Relaxed structures: Na4CoO4

One point defect at a time was put into Na4CoO4: O vacancy (site 3 of 4); Na vacancy (site 1 of 4); Na vacancy (site 3 of 4). The perfect cell has 36 atoms. Its lattice was held, and the atoms relaxed.

Na4CoO4 (P-1), spin-polarized, not the ground state, relaxed in r2SCAN:
{"group": "P-1", "cell": {"a": 5.653, "b": 5.672, "c": 8.592, "alpha": 71.41, "beta": 80.82, "gamma": 68.29}, "sites": [["Co", "2i", 0.2197, 0.8431, 0.2541], ["Na", "2i", 0.2316, 0.4789, 0.07], ["Na", "2i", 0.2454, 0.5991, 0.68], ["Na", "2i", 0.248, 0.2377, 0.4861], ["Na", "2i", 0.2582, 0.0515, 0.8971], ["O", "2i", 0.022, 0.1665, 0.139], ["O", "2i", 0.0263, 0.6337, 0.3041], ["O", "2i", 0.3545, 0.8453, 0.4276], ["O", "2i", 0.4755, 0.7065, 0.117]]}

Na4CoO4 (P-1), spin-polarized, not the ground state, relaxed in PBEsol:
{"group": "P-1", "cell": {"a": 5.662, "b": 5.682, "c": 8.619, "alpha": 71.36, "beta": 80.87, "gamma": 68.39}, "sites": [["Co", "2i", 0.2199, 0.8429, 0.2542], ["Na", "2i", 0.2322, 0.4779, 0.0712], ["Na", "2i", 0.2467, 0.237, 0.4866], ["Na", "2i", 0.247, 0.5999, 0.68], ["Na", "2i", 0.2571, 0.0519, 0.8978], ["O", "2i", 0.0217, 0.1664, 0.1395], ["O", "2i", 0.0263, 0.6329, 0.3042], ["O", "2i", 0.355, 0.845, 0.4274], ["O", "2i", 0.4755, 0.7066, 0.1169]]}

A neutral O vacancy (site 3 of 4) in Na4CoO4 (P-1), 36-atom cell, spin-polarized, not the ground state, relaxed in r2SCAN:
35
Lattice="-3.5489 5.2736 0.0126 -0.7187 -2.8783 8.1322 7.7564 5.2622 -0.0045" pbc="T T T"
Na 4.538 7.98 0.514
Na 2.392 2.628 0.566
Na 6.371 5.221 0.732
Na 0.609 5.203 0.812
O -1.323 3.985 0.984
O 4.389 3.996 1.018
O 0.651 1.234 1.141
O 2.82 6.549 1.157
Co 3.195 4.985 1.845
Co -2.316 5.052 2.064
O 3.932 9.337 2.412
Na -0.133 2.878 2.632
O 1.856 4.102 2.569
Na 2.016 8.113 2.605
O -1.439 5.446 3.588
Na -3.006 2.632 3.95
Na 2.487 2.375 3.961
Na -0.68 0.051 4.246
Na 0.808 5.281 4.247
O 4.685 2.266 4.608
O -0.979 2.167 4.699
Na 3.552 4.677 5.599
O -0.473 -1.657 5.669
Na 1.578 -0.519 5.677
O 1.57 3.599 5.665
Co 5.782 2.622 6.007
Co 0.114 2.592 6.09
O 2.837 6.416 6.915
O 0.761 1.161 7.03
Na 2.852 2.377 7.208
O 4.815 3.658 7.172
Na -2.835 2.393 7.283
O -0.819 3.655 7.256
Na -1.032 -0.307 7.563
Na 1.096 4.955 7.571

A neutral O vacancy (site 3 of 4) in Na4CoO4 (P-1), 36-atom cell, spin-polarized, not the ground state, relaxed in PBEsol:
35
Lattice="-3.5595 5.2894 0.0167 -0.7172 -2.8781 8.1533 7.7641 5.2675 -0.0004" pbc="T T T"
Na 4.538 7.989 0.543
Na 2.407 2.637 0.588
Na 0.617 5.217 0.83
Na 6.371 5.227 0.756
O -1.332 4.004 0.978
O 4.386 4.005 1.013
O 0.653 1.235 1.145
O 2.805 6.57 1.162
Co 3.198 5.009 1.861
Co -2.317 5.072 2.077
O 3.939 9.359 2.443
Na -0.143 2.897 2.638
O 1.864 4.099 2.582
Na 1.996 8.142 2.615
O -1.417 5.457 3.589
Na 2.49 2.378 3.972
Na -3.037 2.612 3.962
Na 0.836 5.303 4.248
Na -0.709 0.059 4.254
O 4.702 2.281 4.629
O -0.976 2.192 4.709
Na 3.563 4.688 5.605
O -0.478 -1.658 5.676
Na 1.597 -0.527 5.673
O 1.564 3.609 5.678
Co 5.787 2.625 6.034
Co 0.109 2.6 6.111
O 2.829 6.434 6.934
O 0.748 1.163 7.034
O 4.823 3.66 7.197
Na -2.849 2.41 7.315
Na 2.84 2.391 7.254
O -0.824 3.655 7.279
Na -1.034 -0.301 7.58
Na 1.083 4.974 7.595

A neutral Na vacancy (site 1 of 4) in Na4CoO4 (P-1), 36-atom cell, spin-polarized, not the ground state, relaxed in r2SCAN:
35
Lattice="-3.5489 5.2736 0.0126 -0.7187 -2.8783 8.1322 7.7564 5.2622 -0.0045" pbc="T T T"
Na 4.538 7.954 0.55
Na 0.676 5.249 0.801
Na 6.352 5.233 0.851
O -1.297 4.024 0.978
O 4.388 4.091 1.004
O 2.764 6.439 1.075
O 0.573 1.129 1.216
Co -2.301 5.016 2.122
Co 3.365 5.067 2.059
Na -0.02 2.907 2.546
O 4.008 9.241 2.483
O 1.891 4.266 2.591
Na 2.005 8.105 2.606
O 4.374 5.458 3.459
O -1.342 5.458 3.56
Na 2.575 2.425 3.822
Na 4.715 7.674 3.984
Na -1.163 -0.057 4.161
Na 0.844 5.301 4.281
O -0.83 2.178 4.547
O 4.743 2.24 4.658
Na 3.592 4.736 5.523
Na 1.45 -0.457 5.596
O 1.602 3.564 5.608
O -0.501 -1.689 5.69
Co 0.126 2.6 5.971
Co 5.773 2.61 6.075
O 0.67 1.238 6.932
O 2.779 6.421 6.994
O -0.826 3.593 7.062
O 4.82 3.651 7.2
Na 2.789 2.358 7.283
Na -2.836 2.48 7.394
Na 0.992 4.962 7.597
Na -0.909 -0.318 7.663

A neutral Na vacancy (site 1 of 4) in Na4CoO4 (P-1), 36-atom cell, spin-polarized, not the ground state, relaxed in PBEsol:
35
Lattice="-3.5595 5.2894 0.0167 -0.7172 -2.8781 8.1533 7.7641 5.2675 -0.0004" pbc="T T T"
Na 4.538 7.962 0.57
Na 0.682 5.254 0.8
Na 6.357 5.236 0.851
O -1.304 4.035 0.984
O 4.39 4.101 1.011
O 2.76 6.458 1.093
O 0.569 1.127 1.222
Co -2.312 5.031 2.129
Co 3.366 5.079 2.073
O 4.005 9.263 2.501
Na -0.033 2.913 2.557
O 1.891 4.268 2.6
Na 1.988 8.125 2.622
O 4.38 5.467 3.477
O -1.347 5.473 3.563
Na 2.574 2.432 3.842
Na 4.707 7.689 4.004
Na -1.157 -0.046 4.173
Na 0.85 5.314 4.291
O -0.838 2.198 4.561
O 4.751 2.24 4.676
Na 3.601 4.758 5.546
Na 1.468 -0.454 5.609
O 1.607 3.579 5.626
O -0.498 -1.685 5.703
Co 0.125 2.612 5.987
Co 5.78 2.616 6.095
O 0.673 1.241 6.943
O 2.779 6.443 7.022
O -0.833 3.602 7.086
O 4.825 3.664 7.222
Na 2.785 2.37 7.316
Na -2.844 2.494 7.419
Na 0.98 4.98 7.622
Na -0.911 -0.31 7.672

A neutral Na vacancy (site 3 of 4) in Na4CoO4 (P-1), 36-atom cell, spin-polarized, not the ground state, relaxed in r2SCAN:
35
Lattice="-3.5489 5.2736 0.0126 -0.7187 -2.8783 8.1322 7.7564 5.2622 -0.0045" pbc="T T T"
Na 2.376 2.652 0.544
Na 4.52 7.956 0.604
O 4.285 3.933 0.833
Na 0.63 5.236 0.866
O -1.321 3.991 1.033
Na 6.314 5.313 0.994
O 2.689 6.465 1.016
O 0.689 1.217 1.241
Co 3.416 5.079 1.862
Co -2.258 5.052 2.17
O 2.035 4.135 2.443
Na 2.032 8.135 2.497
O 4.029 9.334 2.59
Na -0.13 2.867 2.781
O 4.69 5.728 2.831
O -1.157 5.488 3.518
Na 2.744 2.491 3.977
Na 4.548 7.633 4.057
Na 1.127 5.295 4.228
Na 6.378 5.117 4.275
O 4.948 2.231 4.608
O -1.077 2.045 4.774
Na 1.465 -0.485 5.519
O 1.414 3.473 5.52
O -0.511 -1.663 5.788
Co 0.012 2.527 6.086
Co 5.767 2.631 6.15
O 0.69 1.162 7.049
Na 2.794 2.496 7.116
O 2.736 6.523 7.138
O -0.885 3.628 7.204
O 4.805 3.616 7.259
Na -2.868 2.371 7.359
Na 1.074 4.945 7.415
Na -1.048 -0.305 7.643

A neutral Na vacancy (site 3 of 4) in Na4CoO4 (P-1), 36-atom cell, spin-polarized, not the ground state, relaxed in PBEsol:
35
Lattice="-3.5595 5.2894 0.0167 -0.7172 -2.8781 8.1533 7.7641 5.2675 -0.0004" pbc="T T T"
Na 2.381 2.657 0.558
Na 4.521 7.968 0.621
O 4.287 3.938 0.836
Na 0.632 5.246 0.87
O -1.327 4.003 1.035
Na 6.318 5.315 0.996
O 2.689 6.483 1.028
O 0.687 1.22 1.243
Co 3.417 5.087 1.875
Co -2.266 5.068 2.177
O 2.029 4.139 2.459
Na 2.016 8.151 2.512
O 4.027 9.352 2.604
Na -0.14 2.87 2.782
O 4.692 5.73 2.857
O -1.165 5.51 3.526
Na 2.744 2.502 3.995
Na 4.542 7.643 4.074
Na 1.138 5.31 4.242
Na 6.399 5.135 4.288
O 4.95 2.233 4.629
O -1.076 2.068 4.789
Na 1.48 -0.484 5.526
O 1.415 3.487 5.547
O -0.508 -1.661 5.796
Co 0.01 2.54 6.107
Co 5.772 2.637 6.169
O 0.689 1.167 7.06
Na 2.797 2.508 7.153
O -0.892 3.639 7.226
O 2.733 6.544 7.16
O 4.812 3.625 7.279
Na -2.882 2.391 7.388
Na 1.069 4.965 7.442
Na -1.054 -0.296 7.651
